Relaxed structures: RbKAgP

Superlattices of RbKAgP and RbKAuP were built with (100) interfaces. Each has n planes of Ag and then n of Au, and n was varied. Indices refer to the conventional cell of the ordered crystal (Ama2). Each stands free: its atoms and lattice relaxed, so the two kinds of layer share one in-plane lattice. The two pure crystals are given unstrained, in the same structure.

RbKAgP (Ama2), relaxed in PBEsol (VASP):
{"group": "Ama2", "cell": {"a": 5.976, "b": 7.723, "c": 10.014}, "sites": [["Ag", "4a", 0, 0, 0.3275], ["K", "4b", 0.25, 0.3583, 0.1579], ["P", "4b", 0.25, 0.2531, 0.8313], ["Rb", "4b", 0.25, 0.3595, 0.4993]]}

RbKAgP (Ama2), relaxed in r2SCAN (VASP):
{"group": "Ama2", "cell": {"a": 6.04, "b": 7.819, "c": 10.092}, "sites": [["Ag", "4a", 0, 0, 0.3276], ["K", "4b", 0.25, 0.3586, 0.1587], ["P", "4b", 0.25, 0.2543, 0.8311], ["Rb", "4b", 0.25, 0.3602, 0.4986]]}

Rb2K2AgAuP2 (C2), 1 + 1 superlattice, relaxed in PBEsol (VASP):
{"group": "C2", "cell": {"a": 7.615, "b": 9.988, "c": 6.05, "beta": 90.34}, "sites": [["Ag", "2b", 0, 0.6725, 0.5], ["Au", "2a", 0, 0.6735, 0], ["K", "4c", 0.1442, 0.3426, 0.2463], ["P", "4c", 0.246, 0.6683, 0.248], ["Rb", "4c", 0.1429, 0.0001, 0.2484]]}

Rb2K2AgAuP2 (C2), 1 + 1 superlattice, relaxed in r2SCAN (VASP):
{"group": "C2", "cell": {"a": 7.691, "b": 10.062, "c": 6.127, "beta": 90.41}, "sites": [["Ag", "2b", 0, 0.6724, 0.5], ["Au", "2a", 0, 0.6735, 0], ["K", "4c", 0.1442, 0.3418, 0.2457], ["P", "4c", 0.2443, 0.6684, 0.2476], ["Rb", "4c", 0.1426, 0.0008, 0.2482]]}

Rb2K2AgAuP2 (Pm), 2 + 2 superlattice, relaxed in PBEsol (VASP):
{"group": "Pm", "cell": {"a": 6.275, "b": 12.138, "c": 6.279, "beta": 105.46}, "sites": [["Ag", "2c", 0.3274, 0.3779, 0.6736], ["Au", "2c", 0.3256, 0.1294, 0.6715], ["K", "1a", 0.5104, 0, 0.1918], ["K", "1b", 0.516, 0.5, 0.2034], ["K", "2c", 0.8011, 0.2484, 0.4869], ["P", "1a", 0.0944, 0, 0.4281], ["P", "1b", 0.0801, 0.5, 0.4185], ["P", "2c", 0.578, 0.2505, 0.9149], ["Rb", "1a", 0.8546, 0, 0.8539], ["Rb", "1b", 0.8587, 0.5, 0.8596], ["Rb", "2c", 0.1428, 0.2487, 0.1434]]}

Rb2K2AgAuP2 (Pm), 2 + 2 superlattice, relaxed in r2SCAN (VASP):
{"group": "Pm", "cell": {"a": 6.327, "b": 12.299, "c": 6.331, "beta": 105.34}, "sites": [["Ag", "2c", 0.3275, 0.3784, 0.6736], ["Au", "2c", 0.3256, 0.13, 0.6716], ["K", "1a", 0.5105, 0, 0.1903], ["K", "1b", 0.5172, 0.5, 0.2028], ["K", "2c", 0.802, 0.248, 0.4862], ["P", "1a", 0.0974, 0, 0.4314], ["P", "1b", 0.0807, 0.5, 0.4192], ["P", "2c", 0.5761, 0.2506, 0.9134], ["Rb", "1a", 0.8538, 0, 0.855], ["Rb", "1b", 0.8584, 0.5, 0.8602], ["Rb", "2c", 0.1419, 0.2485, 0.1439]]}

RbKAuP (Ama2), relaxed in PBEsol (VASP):
{"group": "Ama2", "cell": {"a": 6.219, "b": 7.449, "c": 9.968}, "sites": [["Au", "4a", 0, 0, 0.3265], ["K", "4b", 0.25, 0.3529, 0.1569], ["P", "4b", 0.25, 0.2567, 0.8322], ["Rb", "4b", 0.25, 0.3537, 0.5004]]}
